Relaxed structures: SrRuFeP2

In SrRuFeP2, every Sr atom was replaced by Na or Ca. Each began in the structure of SrRuFeP2, and the atoms and the lattice relaxed within its symmetry.

SrRuFeP2 (I-4m2), relaxed in PBEsol (VASP):
{"group": "I-4m2", "cell": {"a": 3.903, "c": 11.089}, "sites": [["Fe", "2c", 0, 0.5, 0.25], ["P", "4e", 0, 0, 0.3512], ["Ru", "2d", 0, 0.5, 0.75], ["Sr", "2a", 0, 0, 0]]}

SrRuFeP2 (I-4m2), relaxed in WC (GPAW):
{"group": "I-4m2", "cell": {"a": 3.912, "c": 11.137}, "sites": [["Fe", "2c", 0, 0.5, 0.25], ["P", "4e", 0, 0, 0.3515], ["Ru", "2d", 0, 0.5, 0.75], ["Sr", "2a", 0, 0, 0]]}

SrRuFeP2 (I-4m2), relaxed in SCAN (VASP):
{"group": "I-4m2", "cell": {"a": 3.903, "c": 11.368}, "sites": [["Fe", "2c", 0, 0.5, 0.25], ["P", "4e", 0, 0, 0.3483], ["Ru", "2d", 0, 0.5, 0.75], ["Sr", "2a", 0, 0, 0]]}

SrRuFeP2 (I-4m2), relaxed in MS-B86bl (VASP):
{"group": "I-4m2", "cell": {"a": 3.915, "c": 11.51}, "sites": [["Fe", "2c", 0, 0.5, 0.25], ["P", "4e", 0, 0, 0.3483], ["Ru", "2d", 0, 0.5, 0.75], ["Sr", "2a", 0, 0, 0]]}

NaRuFeP2 (I-4m2), relaxed in PBEsol (VASP):
{"group": "I-4m2", "cell": {"a": 3.896, "c": 9.444}, "sites": [["Fe", "2c", 0, 0.5, 0.25], ["Na", "2a", 0, 0, 0], ["P", "4e", 0, 0, 0.3702], ["Ru", "2d", 0, 0.5, 0.75]]}

NaRuFeP2 (I-4m2), relaxed in WC (GPAW):
{"group": "I-4m2", "cell": {"a": 3.908, "c": 9.491}, "sites": [["Fe", "2c", 0, 0.5, 0.25], ["Na", "2a", 0, 0, 0], ["P", "4e", 0, 0, 0.3703], ["Ru", "2d", 0, 0.5, 0.75]]}

NaRuFeP2 (I-4m2), relaxed in SCAN (VASP):
{"group": "I-4m2", "cell": {"a": 3.892, "c": 9.482}, "sites": [["Fe", "2c", 0, 0.5, 0.25], ["Na", "2a", 0, 0, 0], ["P", "4e", 0, 0, 0.3696], ["Ru", "2d", 0, 0.5, 0.75]]}

NaRuFeP2 (I-4m2), relaxed in MS-B86bl (VASP):
{"group": "I-4m2", "cell": {"a": 3.91, "c": 9.525}, "sites": [["Fe", "2c", 0, 0.5, 0.25], ["Na", "2a", 0, 0, 0], ["P", "4e", 0, 0, 0.3708], ["Ru", "2d", 0, 0.5, 0.75]]}

CaRuFeP2 (I-4m2), relaxed in WC (GPAW):
{"group": "I-4m2", "cell": {"a": 3.929, "c": 9.693}, "sites": [["Ca", "2a", 0, 0, 0], ["Fe", "2c", 0, 0.5, 0.25], ["P", "4e", 0, 0, 0.3673], ["Ru", "2d", 0, 0.5, 0.75]]}

CaRuFeP2 (I-4m2), relaxed in SCAN (VASP):
{"group": "I-4m2", "cell": {"a": 3.923, "c": 9.9}, "sites": [["Ca", "2a", 0, 0, 0], ["Fe", "2c", 0, 0.5, 0.25], ["P", "4e", 0, 0, 0.3623], ["Ru", "2d", 0, 0.5, 0.75]]}

CaRuFeP2 (I-4m2), relaxed in MS-B86bl (VASP):
{"group": "I-4m2", "cell": {"a": 3.939, "c": 9.973}, "sites": [["Ca", "2a", 0, 0, 0], ["Fe", "2c", 0, 0.5, 0.25], ["P", "4e", 0, 0, 0.3628], ["Ru", "2d", 0, 0.5, 0.75]]}

CaRuFeP2 (I-4m2), held on the lattice of SrRuFeP2, relaxed in r2SCAN (VASP):
{"group": "I-4m2", "cell": {"a": 3.91, "c": 11.438}, "sites": [["Ca", "2a", 0, 0, 0], ["Fe", "2c", 0, 0.5, 0.25], ["P", "4e", 0, 0, 0.3498], ["Ru", "2d", 0, 0.5, 0.75]]}

CaRuFeP2 (I-4m2), held on the lattice of SrRuFeP2, relaxed in PBEsol (VASP):
{"group": "I-4m2", "cell": {"a": 3.903, "c": 11.089}, "sites": [["Ca", "2a", 0, 0, 0], ["Fe", "2c", 0, 0.5, 0.25], ["P", "4e", 0, 0, 0.3531], ["Ru", "2d", 0, 0.5, 0.75]]}

CaRuFeP2 (I-4m2), held on the lattice of SrRuFeP2, relaxed in WC (GPAW):
{"group": "I-4m2", "cell": {"a": 3.912, "c": 11.136}, "sites": [["Ca", "2a", 0, 0, 0], ["Fe", "2c", 0, 0.5, 0.25], ["P", "4e", 0, 0, 0.3534], ["Ru", "2d", 0, 0.5, 0.75]]}

CaRuFeP2 (I-4m2), held on the lattice of SrRuFeP2, relaxed in SCAN (VASP):
{"group": "I-4m2", "cell": {"a": 3.903, "c": 11.372}, "sites": [["Ca", "2a", 0, 0, 0], ["Fe", "2c", 0, 0.5, 0.25], ["P", "4e", 0, 0, 0.35], ["Ru", "2d", 0, 0.5, 0.75]]}

CaRuFeP2 (I-4m2), held on the lattice of SrRuFeP2, relaxed in MS-B86bl (VASP):
{"group": "I-4m2", "cell": {"a": 3.915, "c": 11.511}, "sites": [["Ca", "2a", 0, 0, 0], ["Fe", "2c", 0, 0.5, 0.25], ["P", "4e", 0, 0, 0.3501], ["Ru", "2d", 0, 0.5, 0.75]]}
